Relaxed structures: PbSnSeTe

In PbSnSeTe, every Sn atom was replaced by Mg or Zn. Each began in the structure of PbSnSeTe, and the atoms and the lattice relaxed within its symmetry.

PbSnSeTe (R3m), relaxed in PBE (VASP):
{"group": "R3m", "cell": {"a": 4.463, "c": 21.946}, "sites": [["Pb", "3a", 0, 0, 0.9923], ["Se", "3a", 0, 0, 0.2497], ["Sn", "3a", 0, 0, 0.5035], ["Te", "3a", 0, 0, 0.7545]]}

PbZnSeTe (R3m), held on the lattice of PbSnSeTe, relaxed in PBE (VASP):
{"group": "R3m", "cell": {"a": 4.464, "c": 21.944}, "sites": [["Pb", "3a", 0, 0, 0.0128], ["Se", "3a", 0, 0, 0.7431], ["Te", "3a", 0, 0, 0.2225], ["Zn", "3a", 0, 0, 0.5216]]}
